Crystal record: KCoO2 (R-3m)

This crystal was derived from LiCoO2 (R-3m) by replacing Li by K.

Method
We optimised the atoms and lattice with plane-wave PBEsol in VASP, keeping the symmetry. We then ran G0W0@PBE (VASP) on the result. For comparison we relaxed it with the machine-learned potential PET-MAD-S 1.6+D3(BJ).

Computing times, on virtual CPUs of a shared Intel Xeon server
Method | k-points | One run
PBEsol (VASP) | 14×14×14 | 98 s on 1 CPU
r2SCAN (VASP) | 14×14×14 | 2.9 min on 4 CPUs
PBE0 (VASP) | 6×6×6 | 5.8 min on 8 CPUs
G0W0@PBE (VASP) | 5×5×5 | 15 min on 12 CPUs
PET-MAD-S 1.6+D3(BJ) | n/a | under 1 s on 1 CPU
One run is the wall time to compute the 4-atom cell from scratch, at fixed geometry with those k-points, plus any analysis of its bands, orbitals and charges, which differs between methods.

The G0W0@PBE k-mesh misses a band edge, which was reached by a step of 0.24 eV along the PBEsol bands. The properties listed below are for a state with no moment on Co.

Structure
{"space_group": "R-3m (No. 166, hexagonal axes)", "abc_angstrom": [2.967, 2.967, 17.092], "angles": [90, 90, 120], "sites": [["K", "3a", 0, 0, 0], ["O", "6c", 0, 0, 0.2205], ["Co", "3b", 0, 0, 0.5]]}

Stability
At 0 K, PBEsol finds no imaginary vibration at the zone centre.

Properties
Property | Method and value
Band gap (eV) | PBEsol gives 0.88, G0W0@PBE gives 1.80
Formation energy (eV/atom) | PBEsol gives −1.259
Volume per atom (Å³) | PBEsol gives 10.86, PET-MAD-S 1.6+D3(BJ) gives 10.89
Bulk modulus (GPa) | PBEsol gives 145, PET-MAD-S 1.6+D3(BJ) gives 146
Harmonic-mean electron mass (m_e) | PBEsol gives 1.256

In PBEsol the gap is indirect; the valence edge is mainly Co d; the conduction edge is mainly Co d. In Quantum ESPRESSO, PBEsol gives a band gap of 1.00 eV. The hybrid PBE0 in the program VASP disagrees on the band gap, giving 4.77 eV.

Experiment
A sample of this composition has been made, with a cell that fits P4/nmm (Jansen et al., 1975).